Relaxed structures: TiPt12Sn3

One point defect at a time was put into TiPt12Sn3: Sn-on-Pt antisite (site 2 of 5); Pt vacancy (site 4 of 5). The perfect cell has 32 atoms. Its lattice was held, and the atoms relaxed.

A neutral Sn-on-Pt antisite (site 2 of 5) in TiPt12Sn3 (P4/mmm), 32-atom cell, relaxed in r2SCAN:
{"group": "I4/mmm", "cell": {"a": 5.649, "c": 32.088}, "sites": [["Pt", "2a", 0, 0, 0], ["Pt", "4e", 0, 0, 0.1294], ["Pt", "4e", 0, 0, 0.2498], ["Pt", "4e", 0, 0, 0.3728], ["Pt", "16m", 0.2488, 0.2488, 0.0631], ["Pt", "16m", 0.249, 0.249, 0.3083], ["Sn", "2b", 0, 0, 0.5], ["Sn", "4c", 0, 0.5, 0], ["Sn", "8g", 0, 0.5, 0.1271], ["Ti", "4d", 0, 0.5, 0.25]]}

A neutral Sn-on-Pt antisite (site 2 of 5) in TiPt12Sn3 (P4/mmm), 32-atom cell, relaxed in PBEsol:
{"group": "I4/mmm", "cell": {"a": 5.62, "c": 31.943}, "sites": [["Pt", "2a", 0, 0, 0], ["Pt", "4e", 0, 0, 0.1298], ["Pt", "4e", 0, 0, 0.2498], ["Pt", "4e", 0, 0, 0.3728], ["Pt", "16m", 0.2481, 0.2481, 0.0635], ["Pt", "16m", 0.2489, 0.2489, 0.3082], ["Sn", "2b", 0, 0, 0.5], ["Sn", "4c", 0, 0.5, 0], ["Sn", "8g", 0, 0.5, 0.1272], ["Ti", "4d", 0, 0.5, 0.25]]}

A neutral Pt vacancy (site 4 of 5) in TiPt12Sn3 (P4/mmm), 32-atom cell, relaxed in r2SCAN:
31
Lattice="3.9942 3.9942 0 3.9942 -3.9942 0 0 3.9942 -16.0438" pbc="T T T"
Ti 3.994 0.042 -16.014
Pt 2.08 1.997 -15.986
Pt 5.909 1.997 -15.986
Ti 3.994 3.953 -16.014
Pt 3.994 5.991 -14.206
Pt 1.997 3.994 -14.14
Pt 5.991 3.994 -14.14
Sn 3.994 0.103 -12.185
Sn 3.994 3.892 -12.185
Pt 1.936 1.997 -12.109
Pt 6.052 1.997 -12.109
Pt 3.994 1.997 -10.141
Pt 1.997 3.994 -10.101
Pt 5.991 3.994 -10.101
Pt 3.994 5.991 -9.995
Sn 3.994 -0.024 -8.049
Pt 2.088 1.997 -8.03
Pt 5.901 1.997 -8.03
Sn 3.994 4.018 -8.049
Pt 3.994 -1.997 -6.054
Pt 1.997 0 -5.988
Pt 5.991 0 -5.988
Pt 3.994 1.997 -5.919
Sn 3.994 0.011 -3.953
Sn 3.994 3.983 -3.953
Pt 1.951 1.997 -3.928
Pt 6.038 1.997 -3.928
Pt 3.994 -1.997 -1.844
Pt 1.997 0 -1.829
Pt 5.991 0 -1.829
Pt 3.994 1.997 -1.845

A neutral Pt vacancy (site 4 of 5) in TiPt12Sn3 (P4/mmm), 32-atom cell, relaxed in PBEsol:
31
Lattice="3.9741 3.9741 0 3.9741 -3.9741 0 0 3.9741 -15.9714" pbc="T T T"
Ti 3.974 0.036 -15.94
Pt 2.06 1.987 -15.917
Pt 5.888 1.987 -15.917
Ti 3.974 3.938 -15.94
Pt 1.987 3.974 -14.079
Pt 5.961 3.974 -14.079
Pt 3.974 5.961 -14.14
Sn 3.974 0.116 -12.137
Pt 1.914 1.987 -12.051
Pt 6.034 1.987 -12.051
Sn 3.974 3.858 -12.137
Pt 3.974 1.987 -10.086
Pt 1.987 3.974 -10.055
Pt 5.961 3.974 -10.055
Pt 3.974 5.961 -9.961
Sn 3.974 -0.023 -8.012
Pt 2.062 1.987 -7.993
Pt 5.886 1.987 -7.993
Sn 3.974 3.997 -8.012
Pt 3.974 -1.987 -6.01
Pt 1.987 0 -5.96
Pt 5.961 0 -5.96
Pt 3.974 1.987 -5.907
Sn 3.974 0.01 -3.932
Pt 1.951 1.987 -3.909
Pt 5.997 1.987 -3.909
Sn 3.974 3.964 -3.932
Pt 3.974 -1.987 -1.835
Pt 1.987 0 -1.822
Pt 5.961 0 -1.822
Pt 3.974 1.987 -1.834
